Relaxed structures: SrWO4

In SrWO4, one W atom in 8 was replaced by Mn or Cu. All runs used one cell of 48 atoms, in which the atoms and the lattice relaxed.

Mn substituting for W in SrWO4 (I41/a), 1 in 8, spin-polarized, relaxed in HSE06:
{"group": "I-4", "cell": {"a": 7.666, "c": 24.094}, "sites": [["Mn", "2d", 0, 0.5, 0.75], ["O", "8g", 0.0432, 0.3275, 0.7872], ["O", "8g", 0.0491, 0.8132, 0.5407], ["O", "8g", 0.05, 0.8136, 0.0409], ["O", "8g", 0.0523, 0.314, 0.2908], ["O", "8g", 0.0618, 0.1934, 0.6638], ["O", "8g", 0.0624, 0.6976, 0.4159], ["O", "8g", 0.0636, 0.7001, 0.9155], ["O", "8g", 0.0664, 0.1991, 0.1668], ["Sr", "4e", 0, 0, 0.2516], ["Sr", "4f", 0, 0.5, 0], ["Sr", "8g", 0.2481, 0.2518, 0.8748], ["W", "2a", 0, 0, 0], ["W", "2b", 0, 0, 0.5], ["W", "2c", 0, 0.5, 0.25], ["W", "8g", 0.2485, 0.7504, 0.3752]]}

Mn substituting for W in SrWO4 (I41/a), 1 in 8, spin-polarized, relaxed in PBEsol:
{"group": "I-4", "cell": {"a": 7.608, "c": 23.78}, "sites": [["Mn", "2d", 0, 0.5, 0.75], ["O", "8g", 0.0414, 0.3237, 0.7881], ["O", "8g", 0.0466, 0.8099, 0.5417], ["O", "8g", 0.0473, 0.8104, 0.0418], ["O", "8g", 0.0503, 0.3108, 0.2916], ["O", "8g", 0.0582, 0.6998, 0.4168], ["O", "8g", 0.0588, 0.1952, 0.6645], ["O", "8g", 0.0607, 0.7025, 0.9165], ["O", "8g", 0.0635, 0.2013, 0.1676], ["Sr", "4e", 0, 0, 0.2515], ["Sr", "4f", 0, 0.5, 0.5], ["Sr", "8g", 0.2475, 0.2514, 0.8746], ["W", "2a", 0, 0, 0], ["W", "2b", 0, 0, 0.5], ["W", "2c", 0, 0.5, 0.25], ["W", "8g", 0.248, 0.7504, 0.3754]]}

Mn substituting for W in SrWO4 (I41/a), 1 in 8, spin-polarized, relaxed in r2SCAN:
{"group": "I-4", "cell": {"a": 7.646, "c": 23.965}, "sites": [["Mn", "2d", 0, 0.5, 0.75], ["O", "8g", 0.0423, 0.3252, 0.7878], ["O", "8g", 0.0477, 0.8115, 0.5412], ["O", "8g", 0.0483, 0.812, 0.0414], ["O", "8g", 0.051, 0.3124, 0.2912], ["O", "8g", 0.0601, 0.6991, 0.4163], ["O", "8g", 0.0602, 0.1949, 0.6642], ["O", "8g", 0.0623, 0.7015, 0.9161], ["O", "8g", 0.0649, 0.2004, 0.1672], ["Sr", "4e", 0, 0, 0.2515], ["Sr", "4f", 0, 0.5, 0], ["Sr", "8g", 0.2476, 0.2514, 0.8747], ["W", "2a", 0, 0, 0], ["W", "2b", 0, 0, 0.5], ["W", "2c", 0, 0.5, 0.25], ["W", "8g", 0.2482, 0.7505, 0.3752]]}

Cu substituting for W in SrWO4 (I41/a), 1 in 8, spin-polarized, relaxed in HSE06:
{"group": "I-4", "cell": {"a": 7.721, "c": 24.145}, "sites": [["Cu", "2d", 0, 0.5, 0.75], ["O", "8g", 0.0459, 0.8141, 0.0409], ["O", "8g", 0.0469, 0.8139, 0.5407], ["O", "8g", 0.0537, 0.3164, 0.291], ["O", "8g", 0.0586, 0.2005, 0.6616], ["O", "8g", 0.0609, 0.7005, 0.917], ["O", "8g", 0.062, 0.6983, 0.4167], ["O", "8g", 0.0713, 0.294, 0.784], ["O", "8g", 0.0777, 0.1972, 0.1665], ["Sr", "4e", 0, 0, 0.2544], ["Sr", "4f", 0, 0.5, 0.5], ["Sr", "8g", 0.245, 0.7513, 0.1245], ["W", "2a", 0, 0, 0], ["W", "2b", 0, 0, 0.5], ["W", "2c", 0, 0.5, 0.25], ["W", "8g", 0.246, 0.2496, 0.6226]]}

Cu substituting for W in SrWO4 (I41/a), 1 in 8, spin-polarized, relaxed in PBEsol:
{"group": "I-4", "cell": {"a": 7.625, "c": 23.803}, "sites": [["Cu", "2d", 0, 0.5, 0.75], ["O", "8g", 0.0433, 0.3059, 0.7907], ["O", "8g", 0.0458, 0.81, 0.5416], ["O", "8g", 0.0459, 0.8104, 0.0417], ["O", "8g", 0.0516, 0.3116, 0.2916], ["O", "8g", 0.0581, 0.1986, 0.6642], ["O", "8g", 0.0588, 0.7012, 0.4168], ["O", "8g", 0.0599, 0.703, 0.9172], ["O", "8g", 0.0656, 0.2022, 0.1674], ["Sr", "4e", 0, 0, 0.2516], ["Sr", "4f", 0, 0.5, 0.0002], ["Sr", "8g", 0.2476, 0.2501, 0.8751], ["W", "2a", 0, 0, 0], ["W", "2b", 0, 0, 0.5], ["W", "2c", 0, 0.5, 0.25], ["W", "8g", 0.2483, 0.2492, 0.6241]]}

Cu substituting for W in SrWO4 (I41/a), 1 in 8, spin-polarized, relaxed in r2SCAN:
{"group": "I-4", "cell": {"a": 7.668, "c": 24.035}, "sites": [["Cu", "2d", 0, 0.5, 0.75], ["O", "8g", 0.0459, 0.812, 0.0413], ["O", "8g", 0.0467, 0.8118, 0.5411], ["O", "8g", 0.0528, 0.3137, 0.2913], ["O", "8g", 0.0546, 0.3037, 0.7879], ["O", "8g", 0.0581, 0.1994, 0.6631], ["O", "8g", 0.06, 0.6997, 0.4165], ["O", "8g", 0.0608, 0.702, 0.9171], ["O", "8g", 0.071, 0.1993, 0.1671], ["Sr", "4e", 0, 0, 0.2528], ["Sr", "4f", 0, 0.5, 0.0001], ["Sr", "8g", 0.2475, 0.7523, 0.1246], ["W", "2a", 0, 0, 0], ["W", "2b", 0, 0, 0.5], ["W", "2c", 0, 0.5, 0.25], ["W", "8g", 0.2472, 0.2492, 0.6235]]}
